Computed properties of Ir2CuAl (Fm-3m)

Ir2CuAl was modelled from Pt2CuAl (I4/mmm) by replacing Pt by Ir.

How was it computed?
Our DFT code relaxed the cell in r2SCAN, with our DFT code's soft PAW datasets, plane waves to 500 eV, Gaussian smearing of 0.1 eV. That geometry also served for PBEsol+SOC (VASP). A copy was also relaxed with the hybrid HSE06 (our DFT code) and PBEsol (our DFT code).

Computing times, on virtual CPUs of a shared AMD EPYC server
Method | k-points | One run
r2SCAN (our DFT code) | 12×12×12 | 40 s on 1 CPU
r2SCAN (VASP) | 12×12×12 | not given
PBEsol (our DFT code) | 12×12×12 | 19 s on 1 CPU
PBEsol+SOC (VASP) | 12×12×12 | not given
LAK (VASP) | 12×12×12 | not given
OFR2 (VASP) | 12×12×12 | not given
HSE06 (our DFT code) | 10×10×10 | 31 s on 6 CPUs
HISS (our DFT code) | 10×10×10 | 30 s on 6 CPUs
RPA@r2SCAN (VASP) | n/a | not given
One run is the wall time to compute the 4-atom cell from scratch, at fixed geometry with those k-points, plus any analysis of its bands, orbitals and charges, which differs between methods. The RPA's time for a cell covers about twenty starts of its program, on the primitive cell and several k-meshes, which count as one run.

The cell's proportions changed by 23% as it relaxed. The Fermi velocity is from interpolated bands, which at times puts it 10 to 20% too low. HSE06 tends to make a metal's bands too wide and its moments too large, so a GGA is often nearer to measurement. The density of states is a broadened average over interpolated bands, and can be 20% or more from the value at the Fermi level itself.

What does the calculation predict?
Property | r2SCAN | HSE06 | PBEsol | PBEsol+SOC
Formation energy (eV/atom) | −0.411 | −0.457 | −0.339 | n/a
Volume per atom (Å³) | 13.16 | 13.13 | 13.06 | n/a
Bulk modulus (GPa) | n/a | 251 | 255 | n/a
Density of states at E_F (states/eV per atom) | 0.89 | 0.51 | 0.95 | 0.98
Shear modulus (GPa) | n/a | 119 | 109 | n/a
Debye temperature from elasticity (K) | n/a | 396 | 381 | n/a
Highest phonon at Γ (cm⁻¹) | 325 | 324 | 327 | n/a
Mean Fermi velocity (10⁵ m/s) | 4.1 | 7.0 | 3.8 | n/a

It has no band gap in r2SCAN, and the states at the Fermi level are mainly Ir d and Cu d. It has none in HSE06 or HISS either.

What is known of its stability?
At 0 K, r2SCAN finds no imaginary vibration at the zone centre. The RPA's numerical error is about 5 meV per atom in a crystal with a clear gap and 15 in one without, or at times three times that, so it doesn't resolve smaller differences. In RPA@r2SCAN (VASP), at the r2SCAN geometry, this crystal's formation energy from the elements is −0.371 eV/atom.

Where are the atoms?
The crystal is cubic, Fm-3m (No. 225), with a = 5.949 Å. Its sites are Al 4b (0, 0, 1/2); Cu 4a (0, 0, 0); Ir 8c (1/4, 1/4, 1/4).